Relaxed structures: InGa4P4Sb

A uniaxial stress strained InGa4P4Sb along [0001]. Positive strain is tensile. Indices refer to the conventional cell of the ordered crystal (R3m). The atoms and the rest of the lattice relaxed, so that the only stress is the imposed one.

InGa4P4Sb (R3m), relaxed in r2SCAN (VASP):
{"group": "R3m", "cell": {"a": 4.015, "c": 49.329}, "sites": [["Ga", "3a", 0, 0, 0.2023], ["Ga", "3a", 0, 0, 0.4028], ["Ga", "3a", 0, 0, 0.5984], ["Ga", "3a", 0, 0, 0.9946], ["In", "3a", 0, 0, 0.8025], ["P", "3a", 0, 0, 0.2503], ["P", "3a", 0, 0, 0.4501], ["P", "3a", 0, 0, 0.6464], ["P", "3a", 0, 0, 0.8542], ["Sb", "3a", 0, 0, 0.0482]]}

InGa4P4Sb (R3m), relaxed in LDA (SIESTA):
{"group": "R3m", "cell": {"a": 3.988, "c": 48.944}, "sites": [["Ga", "3a", 0, 0, 0.2024], ["Ga", "3a", 0, 0, 0.4028], ["Ga", "3a", 0, 0, 0.5983], ["Ga", "3a", 0, 0, 0.9943], ["In", "3a", 0, 0, 0.8027], ["P", "3a", 0, 0, 0.2505], ["P", "3a", 0, 0, 0.4502], ["P", "3a", 0, 0, 0.6465], ["P", "3a", 0, 0, 0.8544], ["Sb", "3a", 0, 0, 0.0479]]}

InGa4P4Sb (R3m), -1% uniaxial strain along [0001], relaxed in PBEsol (VASP):
{"group": "R3m", "cell": {"a": 4.011, "c": 48.685}, "sites": [["Ga", "3a", 0, 0, 0.006], ["Ga", "3a", 0, 0, 0.4018], ["Ga", "3a", 0, 0, 0.5972], ["Ga", "3a", 0, 0, 0.7977], ["In", "3a", 0, 0, 0.1973], ["P", "3a", 0, 0, 0.1454], ["P", "3a", 0, 0, 0.3535], ["P", "3a", 0, 0, 0.5496], ["P", "3a", 0, 0, 0.7494], ["Sb", "3a", 0, 0, 0.9521]]}

InGa4P4Sb (R3m), -1% uniaxial strain along [0001], relaxed in r2SCAN (VASP):
{"group": "R3m", "cell": {"a": 4.023, "c": 48.835}, "sites": [["Ga", "3a", 0, 0, 0.2023], ["Ga", "3a", 0, 0, 0.4026], ["Ga", "3a", 0, 0, 0.5984], ["Ga", "3a", 0, 0, 0.9945], ["In", "3a", 0, 0, 0.8024], ["P", "3a", 0, 0, 0.2505], ["P", "3a", 0, 0, 0.4502], ["P", "3a", 0, 0, 0.6466], ["P", "3a", 0, 0, 0.8544], ["Sb", "3a", 0, 0, 0.0483]]}

InGa4P4Sb (R3m), -1% uniaxial strain along [0001], relaxed in LDA (SIESTA):
{"group": "R3m", "cell": {"a": 3.996, "c": 48.459}, "sites": [["Ga", "3a", 0, 0, 0.2023], ["Ga", "3a", 0, 0, 0.4027], ["Ga", "3a", 0, 0, 0.5982], ["Ga", "3a", 0, 0, 0.9941], ["In", "3a", 0, 0, 0.8026], ["P", "3a", 0, 0, 0.2506], ["P", "3a", 0, 0, 0.4504], ["P", "3a", 0, 0, 0.6466], ["P", "3a", 0, 0, 0.8546], ["Sb", "3a", 0, 0, 0.048]]}

InGa4P4Sb (R3m), -0.5% uniaxial strain along [0001], relaxed in PBEsol (VASP):
{"group": "R3m", "cell": {"a": 4.006, "c": 48.931}, "sites": [["Ga", "3a", 0, 0, 0.0059], ["Ga", "3a", 0, 0, 0.4017], ["Ga", "3a", 0, 0, 0.5971], ["Ga", "3a", 0, 0, 0.7976], ["In", "3a", 0, 0, 0.1973], ["P", "3a", 0, 0, 0.1455], ["P", "3a", 0, 0, 0.3535], ["P", "3a", 0, 0, 0.5497], ["P", "3a", 0, 0, 0.7495], ["Sb", "3a", 0, 0, 0.9521]]}

InGa4P4Sb (R3m), -0.5% uniaxial strain along [0001], relaxed in r2SCAN (VASP):
{"group": "R3m", "cell": {"a": 4.019, "c": 49.082}, "sites": [["Ga", "3a", 0, 0, 0.0054], ["Ga", "3a", 0, 0, 0.4016], ["Ga", "3a", 0, 0, 0.5973], ["Ga", "3a", 0, 0, 0.7977], ["In", "3a", 0, 0, 0.1976], ["P", "3a", 0, 0, 0.1457], ["P", "3a", 0, 0, 0.3535], ["P", "3a", 0, 0, 0.5499], ["P", "3a", 0, 0, 0.7496], ["Sb", "3a", 0, 0, 0.9518]]}

InGa4P4Sb (R3m), -0.5% uniaxial strain along [0001], relaxed in LDA (SIESTA):
{"group": "R3m", "cell": {"a": 3.992, "c": 48.703}, "sites": [["Ga", "3a", 0, 0, 0.0058], ["Ga", "3a", 0, 0, 0.4017], ["Ga", "3a", 0, 0, 0.5973], ["Ga", "3a", 0, 0, 0.7977], ["In", "3a", 0, 0, 0.1973], ["P", "3a", 0, 0, 0.1455], ["P", "3a", 0, 0, 0.3535], ["P", "3a", 0, 0, 0.5497], ["P", "3a", 0, 0, 0.7495], ["Sb", "3a", 0, 0, 0.9521]]}

InGa4P4Sb (R3m), +0.5% uniaxial strain along [0001], relaxed in PBEsol (VASP):
{"group": "R3m", "cell": {"a": 3.999, "c": 49.423}, "sites": [["Ga", "3a", 0, 0, 0.0058], ["Ga", "3a", 0, 0, 0.4017], ["Ga", "3a", 0, 0, 0.597], ["Ga", "3a", 0, 0, 0.7975], ["In", "3a", 0, 0, 0.1972], ["P", "3a", 0, 0, 0.1456], ["P", "3a", 0, 0, 0.3537], ["P", "3a", 0, 0, 0.5498], ["P", "3a", 0, 0, 0.7496], ["Sb", "3a", 0, 0, 0.9522]]}

InGa4P4Sb (R3m), +0.5% uniaxial strain along [0001], relaxed in r2SCAN (VASP):
{"group": "R3m", "cell": {"a": 4.011, "c": 49.575}, "sites": [["Ga", "3a", 0, 0, 0.0054], ["Ga", "3a", 0, 0, 0.4016], ["Ga", "3a", 0, 0, 0.5971], ["Ga", "3a", 0, 0, 0.7976], ["In", "3a", 0, 0, 0.1974], ["P", "3a", 0, 0, 0.1458], ["P", "3a", 0, 0, 0.3536], ["P", "3a", 0, 0, 0.5499], ["P", "3a", 0, 0, 0.7497], ["Sb", "3a", 0, 0, 0.9518]]}

InGa4P4Sb (R3m), +0.5% uniaxial strain along [0001], relaxed in LDA (SIESTA):
{"group": "R3m", "cell": {"a": 3.984, "c": 49.193}, "sites": [["Ga", "3a", 0, 0, 0.0057], ["Ga", "3a", 0, 0, 0.4016], ["Ga", "3a", 0, 0, 0.5972], ["Ga", "3a", 0, 0, 0.7975], ["In", "3a", 0, 0, 0.1972], ["P", "3a", 0, 0, 0.1457], ["P", "3a", 0, 0, 0.3536], ["P", "3a", 0, 0, 0.5498], ["P", "3a", 0, 0, 0.7496], ["Sb", "3a", 0, 0, 0.9521]]}

InGa4P4Sb (R3m), +1% uniaxial strain along [0001], relaxed in PBEsol (VASP):
{"group": "R3m", "cell": {"a": 3.994, "c": 49.668}, "sites": [["Ga", "3a", 0, 0, 0.2026], ["Ga", "3a", 0, 0, 0.4031], ["Ga", "3a", 0, 0, 0.5984], ["Ga", "3a", 0, 0, 0.9942], ["In", "3a", 0, 0, 0.8029], ["P", "3a", 0, 0, 0.2503], ["P", "3a", 0, 0, 0.4501], ["P", "3a", 0, 0, 0.6463], ["P", "3a", 0, 0, 0.8543], ["Sb", "3a", 0, 0, 0.0478]]}

InGa4P4Sb (R3m), +1% uniaxial strain along [0001], relaxed in r2SCAN (VASP):
{"group": "R3m", "cell": {"a": 4.007, "c": 49.822}, "sites": [["Ga", "3a", 0, 0, 0.2025], ["Ga", "3a", 0, 0, 0.4029], ["Ga", "3a", 0, 0, 0.5985], ["Ga", "3a", 0, 0, 0.9946], ["In", "3a", 0, 0, 0.8026], ["P", "3a", 0, 0, 0.2502], ["P", "3a", 0, 0, 0.45], ["P", "3a", 0, 0, 0.6463], ["P", "3a", 0, 0, 0.8542], ["Sb", "3a", 0, 0, 0.0481]]}

InGa4P4Sb (R3m), +1% uniaxial strain along [0001], relaxed in LDA (SIESTA):
{"group": "R3m", "cell": {"a": 3.98, "c": 49.438}, "sites": [["Ga", "3a", 0, 0, 0.2025], ["Ga", "3a", 0, 0, 0.4029], ["Ga", "3a", 0, 0, 0.5985], ["Ga", "3a", 0, 0, 0.9944], ["In", "3a", 0, 0, 0.8028], ["P", "3a", 0, 0, 0.2504], ["P", "3a", 0, 0, 0.4501], ["P", "3a", 0, 0, 0.6464], ["P", "3a", 0, 0, 0.8543], ["Sb", "3a", 0, 0, 0.0478]]}

InGa4P4Sb (R3m), +1% uniaxial strain along [0001], other dimensions held, relaxed in PBEsol (VASP):
{"group": "R3m", "cell": {"a": 4.002, "c": 49.668}, "sites": [["Ga", "3a", 0, 0, 0.0058], ["Ga", "3a", 0, 0, 0.4016], ["Ga", "3a", 0, 0, 0.5969], ["Ga", "3a", 0, 0, 0.7975], ["In", "3a", 0, 0, 0.1971], ["P", "3a", 0, 0, 0.1457], ["P", "3a", 0, 0, 0.3537], ["P", "3a", 0, 0, 0.5499], ["P", "3a", 0, 0, 0.7497], ["Sb", "3a", 0, 0, 0.9522]]}

InGa4P4Sb (R3m), +1% uniaxial strain along [0001], other dimensions held, relaxed in r2SCAN (VASP):
{"group": "R3m", "cell": {"a": 4.015, "c": 49.822}, "sites": [["Ga", "3a", 0, 0, 0.2025], ["Ga", "3a", 0, 0, 0.4029], ["Ga", "3a", 0, 0, 0.5985], ["Ga", "3a", 0, 0, 0.9946], ["In", "3a", 0, 0, 0.8026], ["P", "3a", 0, 0, 0.2502], ["P", "3a", 0, 0, 0.4501], ["P", "3a", 0, 0, 0.6463], ["P", "3a", 0, 0, 0.8542], ["Sb", "3a", 0, 0, 0.0481]]}

InGa4P4Sb (R3m), +1% uniaxial strain along [0001], other dimensions held, relaxed in LDA (SIESTA):
{"group": "R3m", "cell": {"a": 3.987, "c": 49.438}, "sites": [["Ga", "3a", 0, 0, 0.2025], ["Ga", "3a", 0, 0, 0.4029], ["Ga", "3a", 0, 0, 0.5985], ["Ga", "3a", 0, 0, 0.9944], ["In", "3a", 0, 0, 0.8028], ["P", "3a", 0, 0, 0.2504], ["P", "3a", 0, 0, 0.4501], ["P", "3a", 0, 0, 0.6464], ["P", "3a", 0, 0, 0.8543], ["Sb", "3a", 0, 0, 0.0479]]}
